Relaxed structures: BaMg2Ag4Zn

One point defect at a time was put into BaMg2Ag4Zn: Ag vacancy (4-fold site); Mg-on-Ba antisite; Ba interstitial. The perfect cell has 32 atoms. Its lattice was held, and the atoms relaxed.

A neutral Ag vacancy (4-fold site) in BaMg2Ag4Zn (R-3m), 32-atom cell, relaxed in r2SCAN:
{"group": "R3m", "cell": {"a": 9.309, "c": 29.02}, "sites": [["Ag", "3a", 0, 0, 0.3675], ["Ag", "3a", 0, 0, 0.6327], ["Ag", "3a", 0, 0, 0.9216], ["Ag", "9b", 0.0012, 0.5006, 0.6322], ["Ag", "9b", 0.0016, 0.5008, 0.9092], ["Ag", "9b", 0.0021, 0.5011, 0.0867], ["Ag", "9b", 0.0027, 0.5013, 0.3667], ["Ba", "3a", 0, 0, 0.4983], ["Ba", "9b", 0.0088, 0.5044, 0.5006], ["Mg", "3a", 0, 0, 0.269], ["Mg", "3a", 0, 0, 0.7301], ["Mg", "9b", 0.0038, 0.5019, 0.2692], ["Mg", "9b", 0.009, 0.5045, 0.7293], ["Zn", "3a", 0, 0, 0.0161], ["Zn", "9b", 0.1667, 0.3333, 0.3313]]}

A neutral Ag vacancy (4-fold site) in BaMg2Ag4Zn (R-3m), 32-atom cell, relaxed in PBEsol:
{"group": "R3m", "cell": {"a": 9.215, "c": 28.597}, "sites": [["Ag", "3a", 0, 0, 0.1308], ["Ag", "3a", 0, 0, 0.5804], ["Ag", "3a", 0, 0, 0.8668], ["Ag", "9b", 0.168, 0.336, 0.925], ["Ag", "9b", 0.1681, 0.3361, 0.7457], ["Ag", "9b", 0.1681, 0.3362, 0.2007], ["Ag", "9b", 0.1689, 0.3379, 0.4675], ["Ba", "3a", 0, 0, 0.0016], ["Ba", "9b", 0.1709, 0.3418, 0.3328], ["Mg", "3a", 0, 0, 0.2304], ["Mg", "3a", 0, 0, 0.7681], ["Mg", "9b", 0.1688, 0.3376, 0.5659], ["Mg", "9b", 0.1731, 0.3462, 0.1023], ["Zn", "3a", 0, 0, 0.486], ["Zn", "9b", 0.1674, 0.3349, 0.8353]]}

A neutral Mg-on-Ba antisite in BaMg2Ag4Zn (R-3m), 32-atom cell, relaxed in r2SCAN:
{"group": "R-3m", "cell": {"a": 9.309, "c": 29.02}, "sites": [["Ag", "6c", 0, 0, 0.136], ["Ag", "6c", 0, 0, 0.4124], ["Ag", "18h", 0.002, 0.501, 0.8686], ["Ag", "18h", 0.0129, 0.5065, 0.5908], ["Ba", "9e", 0, 0.5, 0], ["Mg", "3a", 0, 0, 0], ["Mg", "6c", 0, 0, 0.2335], ["Mg", "18h", 0.0021, 0.501, 0.7697], ["Zn", "3b", 0, 0, 0.5], ["Zn", "9d", 0, 0.5, 0.5]]}

A neutral Mg-on-Ba antisite in BaMg2Ag4Zn (R-3m), 32-atom cell, relaxed in PBEsol:
{"group": "R-3m", "cell": {"a": 9.215, "c": 28.597}, "sites": [["Ag", "6c", 0, 0, 0.1356], ["Ag", "6c", 0, 0, 0.4112], ["Ag", "18h", 0.002, 0.501, 0.8681], ["Ag", "18h", 0.0123, 0.5062, 0.5917], ["Ba", "9e", 0, 0.5, 0], ["Mg", "3a", 0, 0, 0], ["Mg", "6c", 0, 0, 0.2346], ["Mg", "18h", 0.0015, 0.5007, 0.7684], ["Zn", "3b", 0, 0, 0.5], ["Zn", "9d", 0, 0.5, 0.5]]}

A neutral Ba interstitial in BaMg2Ag4Zn (R-3m), 32-atom cell, relaxed in r2SCAN:
{"group": "R3m", "cell": {"a": 9.309, "c": 29.02}, "sites": [["Ag", "3a", 0, 0, 0.1297], ["Ag", "3a", 0, 0, 0.4088], ["Ag", "3a", 0, 0, 0.5896], ["Ag", "3a", 0, 0, 0.9069], ["Ag", "9b", 0.167, 0.3341, 0.4593], ["Ag", "9b", 0.1674, 0.3348, 0.1967], ["Ag", "9b", 0.1695, 0.3391, 0.9175], ["Ag", "9b", 0.1745, 0.3491, 0.7423], ["Ba", "3a", 0, 0, 0.008], ["Ba", "3a", 0, 0, 0.7077], ["Ba", "9b", 0.0347, 0.5173, 0.9913], ["Mg", "3a", 0, 0, 0.2243], ["Mg", "3a", 0, 0, 0.8186], ["Mg", "9b", 0.0052, 0.5026, 0.2254], ["Mg", "9b", 0.1694, 0.3389, 0.1002], ["Zn", "3a", 0, 0, 0.4989], ["Zn", "9b", 0.1739, 0.3479, 0.8295]]}

A neutral Ba interstitial in BaMg2Ag4Zn (R-3m), 32-atom cell, relaxed in PBEsol:
{"group": "R3m", "cell": {"a": 9.215, "c": 28.597}, "sites": [["Ag", "3a", 0, 0, 0.0974], ["Ag", "3a", 0, 0, 0.4107], ["Ag", "3a", 0, 0, 0.5919], ["Ag", "3a", 0, 0, 0.8705], ["Ag", "9b", 0.0022, 0.5011, 0.137], ["Ag", "9b", 0.0051, 0.5026, 0.4135], ["Ag", "9b", 0.0081, 0.5041, 0.5902], ["Ag", "9b", 0.1679, 0.3357, 0.2074], ["Ba", "3a", 0, 0, 0.2979], ["Ba", "3a", 0, 0, 0.993], ["Ba", "9b", 0.1857, 0.3714, 0.3409], ["Mg", "3a", 0, 0, 0.1877], ["Mg", "3a", 0, 0, 0.7743], ["Mg", "9b", 0.0027, 0.5013, 0.2348], ["Mg", "9b", 0.1699, 0.3397, 0.1061], ["Zn", "3a", 0, 0, 0.5018], ["Zn", "9b", 0.0131, 0.5065, 0.5021]]}
